Relaxed structures: RhBi2

Films of RhBi2 with (010) faces were cut to different thicknesses. Each has the bulk's composition, and bare surfaces. The in-plane lattice was held at the bulk's, and all atoms relaxed.

The (010) surface of RhBi2 (P21/c), 3.4 Å film, relaxed in r2SCAN:
6
Lattice="7.0033 0.0297 0 -3.1861 6.1763 0 0 0 14.9412" pbc="T T F"
Bi -0.828 2.62 6.102
Bi 1.76 1.068 7.105
Rh 4.304 1.334 7.46
Rh -0.487 4.872 7.481
Bi 2.057 5.138 7.836
Bi 4.646 3.586 8.84

The (010) surface of RhBi2 (P21/c), 3.4 Å film, relaxed in PBEsol:
6
Lattice="6.9591 0 0 -3.1919 6.1233 0 0 0 14.9412" pbc="T T F"
Bi -0.824 2.587 6.113
Bi 1.704 1.075 7.19
Rh 4.262 1.287 7.461
Rh -0.495 4.836 7.48
Bi 2.064 5.048 7.751
Bi 4.591 3.536 8.828

The (010) surface of RhBi2 (P21/c), 6.8 Å film, relaxed in r2SCAN:
12
Lattice="7.0033 0.0297 0 -3.1861 6.1763 0 0 0 18.3464" pbc="T T F"
Bi 1.967 5.214 6.511
Bi -0.39 2.346 6.563
Rh 4.336 1.299 7.634
Rh -0.351 4.802 7.686
Bi 1.784 0.989 8.286
Bi 4.104 3.969 8.268
Bi 5.286 1.004 10.061
Bi 0.603 3.954 10.079
Rh 0.835 1.284 10.712
Rh 3.151 4.816 10.66
Bi 3.112 2.361 11.783
Bi -1.534 5.199 11.835

The (010) surface of RhBi2 (P21/c), 6.8 Å film, relaxed in PBEsol:
12
Lattice="6.9591 0 0 -3.1919 6.1233 0 0 0 18.3464" pbc="T T F"
Bi 1.955 5.139 6.525
Bi -0.411 2.332 6.566
Rh 4.287 1.251 7.627
Rh -0.359 4.771 7.695
Bi 1.747 0.98 8.295
Bi 4.083 3.896 8.289
Bi 5.226 0.98 10.051
Bi 0.603 3.896 10.058
Rh 0.807 1.251 10.719
Rh 3.121 4.771 10.652
Bi 3.069 2.332 11.78
Bi -1.525 5.139 11.821

The (010) surface of RhBi2 (P21/c), 10.2 Å film, relaxed in r2SCAN:
18
Lattice="7.0033 0.0297 0 -3.1861 6.1763 0 0 0 21.7517" pbc="T T F"
Bi 1.922 5.274 6.405
Bi -0.519 2.463 6.506
Rh 4.256 1.333 7.602
Rh -0.377 4.894 7.674
Bi 1.667 1.059 8.292
Bi 4.016 4.035 8.325
Bi 5.321 0.931 9.927
Bi 0.604 3.99 9.943
Rh 0.743 1.434 10.853
Rh 3.074 4.772 10.899
Bi 3.213 2.216 11.808
Bi -1.504 5.275 11.825
Bi -0.199 2.171 13.427
Bi 2.15 5.147 13.46
Rh 4.195 1.312 14.078
Rh -0.439 4.873 14.15
Bi 4.336 3.743 15.246
Bi 1.895 0.932 15.347

The (010) surface of RhBi2 (P21/c), 10.2 Å film, relaxed in PBEsol:
18
Lattice="6.9591 0 0 -3.1919 6.1233 0 0 0 21.7517" pbc="T T F"
Bi 1.901 5.225 6.435
Bi -0.556 2.469 6.513
Rh 4.189 1.312 7.606
Rh -0.392 4.871 7.701
Bi 1.614 1.056 8.304
Bi 3.987 3.981 8.359
Bi 5.25 0.906 9.924
Bi 0.601 3.933 9.941
Rh 0.711 1.39 10.855
Rh 3.056 4.733 10.896
Bi 3.166 2.19 11.81
Bi -1.483 5.218 11.827
Bi -0.22 2.142 13.392
Bi 2.153 5.067 13.448
Rh 4.159 1.252 14.05
Rh -0.422 4.812 14.145
Bi 4.324 3.655 15.239
Bi 1.866 0.898 15.317

The (010) surface of RhBi2 (P21/c), 13.6 Å film, relaxed in r2SCAN:
24
Lattice="7.0033 0.0297 0 -3.1861 6.1763 0 0 0 25.157" pbc="T T F"
Bi 1.968 5.225 6.407
Bi -0.43 2.387 6.521
Rh 4.313 1.293 7.585
Rh -0.352 4.85 7.642
Bi 1.737 1.021 8.316
Bi 4.052 3.998 8.318
Bi 5.35 0.926 9.93
Bi 0.6 3.978 9.939
Rh 0.794 1.402 10.88
Rh 3.083 4.743 10.877
Bi 3.272 2.187 11.834
Bi -1.483 5.225 11.826
Bi -0.23 2.172 13.323
Bi 2.019 5.24 13.331
Rh 4.296 1.417 14.277
Rh -0.419 4.729 14.28
Bi 1.848 0.911 15.227
Bi 4.102 3.992 15.218
Bi 5.238 1.036 16.841
Bi 0.551 3.983 16.839
Rh 3.15 4.865 17.515
Rh 0.812 1.279 17.572
Bi 3.072 2.402 18.636
Bi -1.534 5.21 18.75

The (010) surface of RhBi2 (P21/c), 13.6 Å film, relaxed in PBEsol:
24
Lattice="6.9591 0 0 -3.1919 6.1233 0 0 0 25.157" pbc="T T F"
Bi 1.95 5.16 6.443
Bi -0.474 2.389 6.544
Rh 4.25 1.253 7.603
Rh -0.36 4.822 7.683
Bi 1.685 1.012 8.337
Bi 4.027 3.928 8.354
Bi 5.287 0.893 9.942
Bi 0.613 3.913 9.948
Rh 0.767 1.352 10.898
Rh 3.082 4.696 10.882
Bi -1.451 5.168 11.841
Bi 3.226 2.154 11.856
Bi -0.253 2.154 13.301
Bi 2.029 5.168 13.316
Rh 4.246 1.352 14.259
Rh -0.397 4.696 14.275
Bi 1.808 0.893 15.215
Bi 4.093 3.913 15.209
Bi 5.164 1.012 16.82
Bi 0.548 3.928 16.803
Rh 3.12 4.822 17.474
Rh 0.77 1.253 17.554
Bi 3.006 2.389 18.613
Bi -1.53 5.16 18.714
